Relaxed structures: PtSeTe

One point defect at a time was put into PtSeTe: Pt-on-Se antisite; Se-on-Te antisite; Pt vacancy. The perfect cell has 27 atoms. Its lattice was held, and the atoms relaxed.

A neutral Pt-on-Se antisite in PtSeTe (P3m1), 27-atom cell, relaxed in PBEsol (VASP):
{"group": "R3m", "cell": {"a": 11.746, "c": 14.799}, "sites": [["Pt", "3a", 0, 0, 0.6643], ["Pt", "9b", 0.2206, 0.1103, 0.4447], ["Pt", "9b", 0.2214, 0.4428, 0.4383], ["Pt", "9b", 0.2219, 0.4437, 0.7734], ["Se", "3a", 0, 0, 0.0235], ["Se", "3a", 0, 0, 0.363], ["Se", "18c", 0.0016, 0.3316, 0.3596], ["Te", "9b", 0.1027, 0.2053, 0.5473], ["Te", "9b", 0.1079, 0.2157, 0.8599], ["Te", "9b", 0.1108, 0.2217, 0.2002]]}

A neutral Pt vacancy in PtSeTe (P3m1), 27-atom cell, relaxed in PBEsol (VASP):
{"group": "R3m", "cell": {"a": 11.746, "c": 14.799}, "sites": [["Pt", "3a", 0, 0, 0.3328], ["Pt", "3a", 0, 0, 0.6645], ["Pt", "18c", 0.0011, 0.332, 0.3306], ["Se", "9b", 0.0797, 0.5399, 0.5691], ["Se", "9b", 0.1105, 0.2209, 0.5795], ["Se", "9b", 0.1109, 0.2218, 0.2494], ["Te", "9b", 0.2199, 0.4398, 0.7582], ["Te", "9b", 0.2218, 0.1109, 0.4267], ["Te", "9b", 0.2219, 0.111, 0.7578]]}
